Relaxed structures: ZrSiO4

In ZrSiO4, one Zr atom in 6 was replaced by Li or Er. All runs used one cell of 36 atoms, in which the atoms and the lattice relaxed.

ZrSiO4 (I41/amd), relaxed in MS-PBEl (VASP):
{"group": "I4_1/amd", "origin": 2, "cell": {"a": 6.666, "c": 6.017}, "sites": [["O", "16h", 0, 0.0662, 0.1953], ["Si", "4b", 0, 0.25, 0.375], ["Zr", "4a", 0, 0.25, 0.875]]}

Li substituting for Zr in ZrSiO4 (I41/amd), 1 in 6, spin-polarized, relaxed in r2SCAN (VASP):
{"group": "I-4m2", "cell": {"a": 6.619, "c": 18.081}, "sites": [["Li", "2d", 0, 0.5, 0.75], ["O", "8i", 0, 0.1839, 0.3922], ["O", "8i", 0, 0.1858, 0.7269], ["O", "8i", 0, 0.1863, 0.0587], ["O", "8i", 0, 0.3047, 0.8652], ["O", "8i", 0, 0.3151, 0.5223], ["O", "8i", 0, 0.3159, 0.1906], ["Si", "2a", 0, 0, 0], ["Si", "2c", 0, 0.5, 0.25], ["Si", "4e", 0, 0, 0.3324], ["Si", "4f", 0, 0.5, 0.5824], ["Zr", "2b", 0, 0, 0.5], ["Zr", "4e", 0, 0, 0.1679], ["Zr", "4f", 0, 0.5, 0.0837]]}

Li substituting for Zr in ZrSiO4 (I41/amd), 1 in 6, spin-polarized, relaxed in PBEsol (VASP):
{"group": "I-4m2", "cell": {"a": 6.614, "c": 18.058}, "sites": [["Li", "2d", 0, 0.5, 0.75], ["O", "8i", 0, 0.1841, 0.3933], ["O", "8i", 0, 0.1857, 0.7273], ["O", "8i", 0, 0.1871, 0.0591], ["O", "8i", 0, 0.3029, 0.8649], ["O", "8i", 0, 0.3149, 0.5219], ["O", "8i", 0, 0.3159, 0.1897], ["Si", "2a", 0, 0, 0], ["Si", "2c", 0, 0.5, 0.25], ["Si", "4e", 0, 0, 0.3325], ["Si", "4f", 0, 0.5, 0.5827], ["Zr", "2b", 0, 0, 0.5], ["Zr", "4e", 0, 0, 0.1679], ["Zr", "4f", 0, 0.5, 0.0837]]}

Li substituting for Zr in ZrSiO4 (I41/amd), 1 in 6, spin-polarized, relaxed in MS-PBEl (VASP):
{"group": "I-4m2", "cell": {"a": 6.664, "c": 18.173}, "sites": [["Li", "2d", 0, 0.5, 0.75], ["O", "8i", 0, 0.1836, 0.3923], ["O", "8i", 0, 0.1846, 0.7271], ["O", "8i", 0, 0.186, 0.0588], ["O", "8i", 0, 0.3048, 0.8654], ["O", "8i", 0, 0.3154, 0.5219], ["O", "8i", 0, 0.316, 0.1905], ["Si", "2a", 0, 0, 0], ["Si", "2c", 0, 0.5, 0.25], ["Si", "4e", 0, 0, 0.3327], ["Si", "4f", 0, 0.5, 0.5822], ["Zr", "2b", 0, 0, 0.5], ["Zr", "4e", 0, 0, 0.1669], ["Zr", "4f", 0, 0.5, 0.0835]]}
